Relaxed structures: Li2MnSiO4

One point defect at a time was put into Li2MnSiO4: O vacancy (site 2 of 2); Si-on-Mn antisite. The perfect cell has 32 atoms. Its lattice was held, and the atoms relaxed.

Li2MnSiO4 (Fmm2), spin-polarized, relaxed in PBEsol (VASP):
{"group": "Fmm2", "cell": {"a": 6.239, "b": 6.248, "c": 8.5}, "sites": [["Li", "8b", 0.25, 0.25, 0.25], ["Mn", "4a", 0, 0, 0.4993], ["O", "8c", 0, 0.214, 0.8862], ["O", "8d", 0.2144, 0, 0.1141], ["Si", "4a", 0, 0, 0.0002]]}

A neutral O vacancy (site 2 of 2) in Li2MnSiO4 (Fmm2), 32-atom cell, spin-polarized, relaxed in PBEsol (VASP):
31
Lattice="-4.4181 4.4181 0 -2.2024 -6.6204 -4.2499 -6.6204 -2.2024 4.2499" pbc="T T T"
O -3.15 -5.679 -3.284
O -5.679 -3.15 -3.284
Li -4.476 -2.146 -2.177
Li -6.565 -0.057 -2.177
Li -6.608 -4.393 -2.118
Li -8.811 -2.19 -2.118
O -9.775 -5.357 -0.966
O -5.278 -5.278 -0.972
O -7.881 -3.463 -0.961
O -5.363 -0.945 -0.969
O -3.472 0.946 -0.961
O -0.997 -0.997 -0.924
Mn -6.568 -6.568 -0.06
Si -8.829 -4.411 -0.001
Si -4.293 -4.293 -0.009
Mn -2.322 -2.322 -0.019
Mn -6.626 -2.208 0.046
Si -4.417 0.001 0.005
Si -0.023 -0.023 -0.008
Mn -2.213 2.205 0.004
O -7.882 -5.369 0.961
O -9.787 -3.464 0.961
O -5.358 -3.457 0.992
O -3.467 -0.953 0.965
O -7.875 -0.94 0.992
O -5.371 0.951 0.965
Li -8.837 -2.204 2.132
Li -11.04 0 2.132
Li -6.625 -0.003 2.139
Li -8.839 2.212 2.139
O -5.683 -1.265 3.295

A neutral Si-on-Mn antisite in Li2MnSiO4 (Fmm2), 32-atom cell, spin-polarized, relaxed in PBEsol (VASP):
{"group": "Imm2", "cell": {"a": 6.248, "b": 12.477, "c": 8.5}, "sites": [["Li", "8e", 0.2395, 0.125, 0.2464], ["Li", "8e", 0.247, 0.1234, 0.7518], ["Mn", "2b", 0, 0.5, 0.5008], ["Mn", "4d", 0, 0.2554, 0.9967], ["O", "4c", 0.206, 0.5, 0.0836], ["O", "4c", 0.2163, 0, 0.1136], ["O", "4d", 0, 0.1102, 0.8962], ["O", "4d", 0, 0.1216, 0.4118], ["O", "4d", 0, 0.3471, 0.3885], ["O", "4d", 0, 0.3901, 0.8596], ["O", "8e", 0.2184, 0.2465, 0.6167], ["Si", "2a", 0, 0, 0.0022], ["Si", "2a", 0, 0, 0.5561], ["Si", "2b", 0, 0.5, 0.9652], ["Si", "4d", 0, 0.2416, 0.5081]]}
